Relaxed structures: Li3Ag3Sn2

Biaxial strain was applied to Li3Ag3Sn2 in the (001) plane. Positive strain is tensile. Indices refer to the conventional cell of the ordered crystal (Pmm2). The atoms and the rest of the lattice relaxed, so that the only stress is the imposed one.

Li3Ag3Sn2 (Pmm2), relaxed in PBEsol (VASP):
{"group": "Pmm2", "cell": {"a": 4.696, "b": 5.967, "c": 4.956}, "sites": [["Ag", "1b", 0, 0.5, 0.3405], ["Ag", "2h", 0.5, 0.2455, 0.1592], ["Li", "1c", 0.5, 0, 0.6754], ["Li", "2g", 0, 0.251, 0.831], ["Sn", "1a", 0, 0, 0.3314], ["Sn", "1d", 0.5, 0.5, 0.6723]]}

Li3Ag3Sn2 (Pmm2), -2% biaxial strain in the (001) plane, relaxed in PBEsol (VASP):
{"group": "Pmm2", "cell": {"a": 4.602, "b": 5.848, "c": 5.054}, "sites": [["Ag", "1b", 0, 0.5, 0.3437], ["Ag", "2h", 0.5, 0.2461, 0.1522], ["Li", "1c", 0.5, 0, 0.6707], ["Li", "2g", 0, 0.251, 0.8365], ["Sn", "1a", 0, 0, 0.3381], ["Sn", "1d", 0.5, 0.5, 0.6701]]}

Li3Ag3Sn2 (Pmm2), -1% biaxial strain in the (001) plane, relaxed in PBEsol (VASP):
{"group": "Pmm2", "cell": {"a": 4.649, "b": 5.908, "c": 5.004}, "sites": [["Ag", "1b", 0, 0.5, 0.3423], ["Ag", "2h", 0.5, 0.2458, 0.1557], ["Li", "1c", 0.5, 0, 0.673], ["Li", "2g", 0, 0.251, 0.8338], ["Sn", "1a", 0, 0, 0.3347], ["Sn", "1d", 0.5, 0.5, 0.671]]}

Li3Ag3Sn2 (Pmm2), +1% biaxial strain in the (001) plane, relaxed in PBEsol (VASP):
{"group": "Pmm2", "cell": {"a": 4.743, "b": 6.027, "c": 4.912}, "sites": [["Ag", "1b", 0, 0.5, 0.3387], ["Ag", "2h", 0.5, 0.245, 0.1627], ["Li", "1c", 0.5, 0, 0.6777], ["Li", "2g", 0, 0.251, 0.8282], ["Sn", "1a", 0, 0, 0.3278], ["Sn", "1d", 0.5, 0.5, 0.6739]]}

Li3Ag3Sn2 (Pmm2), +2% biaxial strain in the (001) plane, relaxed in PBEsol (VASP):
{"group": "Pmm2", "cell": {"a": 4.79, "b": 6.087, "c": 4.872}, "sites": [["Ag", "1b", 0, 0.5, 0.3367], ["Ag", "2h", 0.5, 0.2445, 0.1666], ["Li", "1c", 0.5, 0, 0.6804], ["Li", "2g", 0, 0.2512, 0.8248], ["Sn", "1a", 0, 0, 0.3235], ["Sn", "1d", 0.5, 0.5, 0.6766]]}

Li3Ag3Sn2 (Pmm2), +2% biaxial strain in the (001) plane, other dimensions held, relaxed in PBEsol (VASP):
{"group": "Pmm2", "cell": {"a": 4.79, "b": 6.087, "c": 4.955}, "sites": [["Ag", "1b", 0, 0.5, 0.3404], ["Ag", "2h", 0.5, 0.2461, 0.1641], ["Li", "1c", 0.5, 0, 0.6779], ["Li", "2g", 0, 0.2517, 0.8274], ["Sn", "1a", 0, 0, 0.3247], ["Sn", "1d", 0.5, 0.5, 0.6739]]}
